Crystal record: Pt2Bi3 (P63/mmc)

This crystal was derived from Pt2Sn3 (P63/mmc) by replacing Sn by Bi.

Method
We optimised the atoms and lattice with plane-wave PBEsol, keeping the symmetry. For comparison we relaxed it with the machine-learned potential PET-OMat-S and r2SCAN.

Computing times, on virtual CPUs of a shared Intel Xeon (Granite Rapids) server
Method | k-points | One run
PBEsol | 8×8×3 | 68 s on 1 CPU
r2SCAN | 8×8×3 | 56 s on 1 CPU
PET-OMat-S | n/a | under 1 s on 1 CPU
One run is the wall time to compute the 10-atom cell from scratch, at fixed geometry with those k-points, plus any analysis of its bands, orbitals and charges, which differs between methods.

The density of states is a broadened average over interpolated bands, and can be 20% or more from the value at the Fermi level itself. PBEsol: This metal's shear constants change too much with the k-mesh or smearing to give.

Structure
The crystal is hexagonal (P63/mmc). Its primitive cell in POSCAR format:
Pt2Bi3
1.0
4.6398 0 0
-2.3199 4.0181 0
0 0 13.1228
Bi Pt
6 4
Direct
0.6667 0.3333 0.0772
0.3333 0.6667 0.9228
0.6667 0.3333 0.4228
0.3333 0.6667 0.5772
0 0 0.25
0 0 0.75
0.3333 0.6667 0.1453
0.6667 0.3333 0.6453
0.3333 0.6667 0.3547
0.6667 0.3333 0.8547

Stability
At 0 K, PBEsol finds no imaginary vibration at the zone centre.

Properties
Property | Method and value
Formation energy (eV/atom) | PBEsol gives −0.221, PET-OMat-S gives −0.226, r2SCAN gives −0.203
Volume per atom (Å³) | PBEsol gives 24.47, PET-OMat-S gives 25.54, r2SCAN gives 24.98
Bulk modulus (GPa) | PBEsol gives 107, PET-OMat-S gives 89, r2SCAN gives 103
Density of states at E_F (states/eV per atom) | PBEsol gives 0.48, r2SCAN gives 0.46
Highest phonon at Γ (cm⁻¹) | PBEsol gives 129, PET-OMat-S gives 119

It has no band gap in PBEsol, and the states at the Fermi level are mainly Bi p and Pt d.